Relaxed structures: WTe2

A uniaxial stress strained a sheet of WTe2 in its plane, at right angles to a shortest lattice vector. Positive strain is tensile. The atoms and the rest of the lattice relaxed, so that the only stress is the imposed one.

A sheet of WTe2, relaxed in PW91 (VASP):
3
Lattice="0 3.5632 0 -3.0859 -1.7816 0 0 0 16.6252" pbc="T T F"
Te -1.029 1.782 6.5
W -2.057 0 8.313
Te -1.029 1.782 10.125

A sheet of WTe2, relaxed in r2SCAN+rVV10 (VASP):
3
Lattice="0 3.5435 0 -3.0688 -1.7718 0 0 0 16.6252" pbc="T T F"
Te -1.023 1.772 6.512
W -2.046 0 8.313
Te -1.023 1.772 10.113

A sheet of WTe2, -1.6% uniaxial strain in its plane, at right angles to a shortest lattice vector, relaxed in PBEsol (GPAW):
3
Lattice="0 3.4967 0 -2.9721 -1.7483 0 0 0 16.6252" pbc="T T F"
Te -0.994 1.748 6.492
W -1.975 0 8.313
Te -0.994 1.748 10.133

A sheet of WTe2, -1.6% uniaxial strain in its plane, at right angles to a shortest lattice vector, relaxed in PW91 (VASP):
3
Lattice="0 3.5746 0 -3.0362 -1.7873 0 0 0 16.6252" pbc="T T F"
Te -1.015 1.787 6.491
W -2.018 0 8.313
Te -1.015 1.787 10.134

A sheet of WTe2, -1.6% uniaxial strain in its plane, at right angles to a shortest lattice vector, relaxed in r2SCAN+rVV10 (VASP):
3
Lattice="0 3.5541 0 -3.0197 -1.7771 0 0 0 16.6252" pbc="T T F"
Te -1.01 1.777 6.503
W -2.007 0 8.313
Te -1.01 1.777 10.122

A sheet of WTe2, -0.8% uniaxial strain in its plane, at right angles to a shortest lattice vector, relaxed in PBEsol (GPAW):
3
Lattice="0 3.492 0 -2.9963 -1.746 0 0 0 16.6252" pbc="T T F"
Te -1 1.746 6.497
W -1.994 0 8.313
Te -1 1.746 10.128

A sheet of WTe2, -0.8% uniaxial strain in its plane, at right angles to a shortest lattice vector, relaxed in PW91 (VASP):
3
Lattice="0 3.5686 0 -3.0609 -1.7843 0 0 0 16.6252" pbc="T T F"
Te -1.022 1.784 6.495
W -2.037 0 8.313
Te -1.022 1.784 10.13

A sheet of WTe2, -0.8% uniaxial strain in its plane, at right angles to a shortest lattice vector, relaxed in r2SCAN+rVV10 (VASP):
3
Lattice="0 3.5487 0 -3.0442 -1.7743 0 0 0 16.6252" pbc="T T F"
Te -1.016 1.774 6.508
W -2.027 0 8.313
Te -1.016 1.774 10.117

A sheet of WTe2, +0.8% uniaxial strain in its plane, at right angles to a shortest lattice vector, relaxed in PBEsol (GPAW):
3
Lattice="0 3.4837 0 -3.0446 -1.7419 0 0 0 16.6252" pbc="T T F"
Te -1.013 1.742 6.507
W -2.033 0 8.313
Te -1.013 1.742 10.119

A sheet of WTe2, +0.8% uniaxial strain in its plane, at right angles to a shortest lattice vector, relaxed in PW91 (VASP):
3
Lattice="0 3.5582 0 -3.1102 -1.7791 0 0 0 16.6252" pbc="T T F"
Te -1.035 1.779 6.505
W -2.076 0 8.313
Te -1.035 1.779 10.121

A sheet of WTe2, +0.8% uniaxial strain in its plane, at right angles to a shortest lattice vector, relaxed in r2SCAN+rVV10 (VASP):
3
Lattice="0 3.5388 0 -3.0933 -1.7694 0 0 0 16.6252" pbc="T T F"
Te -1.03 1.769 6.517
W -2.065 0 8.313
Te -1.03 1.769 10.108

A sheet of WTe2, +1.6% uniaxial strain in its plane, at right angles to a shortest lattice vector, relaxed in PBEsol (GPAW):
3
Lattice="0 3.48 0 -3.0688 -1.74 0 0 0 16.6252" pbc="T T F"
Te -1.02 1.74 6.512
W -2.052 0 8.313
Te -1.02 1.74 10.114

A sheet of WTe2, +1.6% uniaxial strain in its plane, at right angles to a shortest lattice vector, relaxed in PW91 (VASP):
3
Lattice="0 3.5534 0 -3.1349 -1.7767 0 0 0 16.6252" pbc="T T F"
Te -1.042 1.777 6.509
W -2.096 0 8.313
Te -1.042 1.777 10.116

A sheet of WTe2, +1.6% uniaxial strain in its plane, at right angles to a shortest lattice vector, relaxed in r2SCAN+rVV10 (VASP):
3
Lattice="0 3.5341 0 -3.1179 -1.7671 0 0 0 16.6252" pbc="T T F"
Te -1.037 1.767 6.521
W -2.084 0 8.313
Te -1.037 1.767 10.104

A sheet of WTe2, +1.6% uniaxial strain in its plane, at right angles to a shortest lattice vector, other dimensions held, relaxed in PBEsol (GPAW):
3
Lattice="0 3.4877 0 -3.0688 -1.7438 0 0 0 16.6252" pbc="T T F"
Te -1.02 1.744 6.513
W -2.051 0 8.313
Te -1.02 1.744 10.112

A sheet of WTe2, +1.6% uniaxial strain in its plane, at right angles to a shortest lattice vector, other dimensions held, relaxed in PW91 (VASP):
3
Lattice="0 3.5629 0 -3.1349 -1.7814 0 0 0 16.6252" pbc="T T F"
Te -1.042 1.781 6.511
W -2.095 0 8.313
Te -1.042 1.781 10.114

A sheet of WTe2, +1.6% uniaxial strain in its plane, at right angles to a shortest lattice vector, other dimensions held, relaxed in r2SCAN+rVV10 (VASP):
3
Lattice="0 3.5435 0 -3.1179 -1.7717 0 0 0 16.6252" pbc="T T F"
Te -1.037 1.772 6.523
W -2.083 0 8.313
Te -1.037 1.772 10.102
